Relaxed structures: HfZr2TiN4

In HfZr2TiN4, a fraction x of the Hf atoms was replaced by W. Every composition used one cell of 16 atoms with 2 of these sites, and the atoms and the lattice relaxed.

HfZr2TiN4 (P4/mmm), relaxed in PBE (Quantum ESPRESSO):
{"group": "P4/mmm", "cell": {"a": 4.514, "c": 4.514}, "sites": [["Hf", "1d", 0.5, 0.5, 0.5], ["N", "1a", 0, 0, 0], ["N", "1c", 0.5, 0.5, 0], ["N", "2e", 0, 0.5, 0.5], ["Ti", "1b", 0, 0, 0.5], ["Zr", "2f", 0, 0.5, 0]]}

WZr2TiN4 (P4/mmm), relaxed in PBE (Quantum ESPRESSO):
{"group": "P4/mmm", "cell": {"a": 4.453, "c": 4.456}, "sites": [["N", "1a", 0, 0, 0], ["N", "1c", 0.5, 0.5, 0], ["N", "2e", 0, 0.5, 0.5], ["Ti", "1b", 0, 0, 0.5], ["W", "1d", 0.5, 0.5, 0.5], ["Zr", "2f", 0, 0.5, 0]]}
